Computed properties of Ti2NbCo8Cu (Pmm2)

The starting structure is that of TiCo2 (Fd-3m), with 1/4 of the Ti replaced by Cu and 1/4 of the Ti replaced by Nb in one ordered arrangement.

Method
The geometry is from r2SCAN (VASP, 500 eV cutoff) under symmetry constraints. Values from PBEsol (VASP) and the machine-learned potential MACE-MPA-0 follow a separate relaxation.

Computing times, on virtual CPUs of a shared Intel Xeon server
Method | k-points | One run
r2SCAN (VASP) | 7×7×5 | not given
r2SCAN (GPAW) | 7×7×5 | 4.2 min on 8 CPUs
PBEsol (VASP) | 7×7×5 | not given
MS2 (VASP) | 7×7×5 | not given
MACE-MPA-0 | n/a | under 1 s on 1 CPU
One run is the wall time to compute the 12-atom cell from scratch, at fixed geometry with those k-points, plus any analysis of its bands, orbitals and charges, which differs between methods.

The properties listed below are for a state with no moment on Co. The density of states is a broadened average over interpolated bands, and can be 20% or more from the value at the Fermi level itself.

Properties
Formation energy (eV/atom): r2SCAN gives −0.015, PBEsol gives −0.212, MACE-MPA-0 gives −0.172
Volume per atom (Å³): r2SCAN gives 11.73, PBEsol gives 11.57, MACE-MPA-0 gives 12.37
Bulk modulus (GPa): MACE-MPA-0 gives 200
Density of states within 0.4 eV of E_F (states/eV per atom): r2SCAN gives 1.28, PBEsol gives 1.34

It has no band gap in r2SCAN, and the states at the Fermi level are mainly Co d.

Stability
At 0 K, MACE-MPA-0 finds no imaginary vibration in a supercell of 48 atoms.

Structure
The crystal is orthorhombic (Pmm2). Its primitive cell in POSCAR format:
Ti2NbCo8Cu
1.0
0 4.6321 0
4.6273 0 0
0 0 -6.5689
Ti Co Cu Nb
2 8 1 1
Direct
0.5 0 0.2547
0.5 0.5 0.5188
0.7521 0 0.621
0.2479 0 0.621
0 0.25 0.3737
0 0.75 0.3737
0.2511 0.5 0.1258
0.7489 0.5 0.1258
0.5 0.7474 0.8776
0.5 0.2526 0.8776
0 0.5 0.7467
0 0 0.9835